Relaxed structures: MnIrCoAl

One point defect at a time was put into MnIrCoAl: Al vacancy; Ir vacancy. The perfect cell has 32 atoms. Its lattice was held, and the atoms relaxed.

A neutral Al vacancy in MnIrCoAl (F-43m), 32-atom cell, spin-polarized, relaxed in PBEsol:
{"group": "F-43m", "cell": {"a": 11.669}, "sites": [["Al", "4c", 0.25, 0.25, 0.25], ["Al", "24f", 0, 0, 0.2493], ["Co", "16e", 0.1252, 0.1252, 0.1252], ["Co", "16e", 0.1287, 0.1287, 0.6287], ["Ir", "16e", 0.1254, 0.1254, 0.3746], ["Ir", "16e", 0.1293, 0.1293, 0.8708], ["Mn", "4a", 0, 0, 0], ["Mn", "4b", 0, 0, 0.5], ["Mn", "24g", 0.0022, 0.25, 0.75]]}

A neutral Ir vacancy in MnIrCoAl (F-43m), 32-atom cell, spin-polarized, relaxed in PBEsol:
{"group": "F-43m", "cell": {"a": 11.669}, "sites": [["Al", "16e", 0.1156, 0.1156, 0.8844], ["Al", "16e", 0.1263, 0.1263, 0.3737], ["Co", "4c", 0.25, 0.25, 0.25], ["Co", "4d", 0.25, 0.25, 0.75], ["Co", "24f", 0, 0, 0.2543], ["Ir", "4b", 0, 0, 0.5], ["Ir", "24g", 0.0022, 0.25, 0.75], ["Mn", "16e", 0.1195, 0.1195, 0.1195], ["Mn", "16e", 0.1257, 0.1257, 0.6257]]}
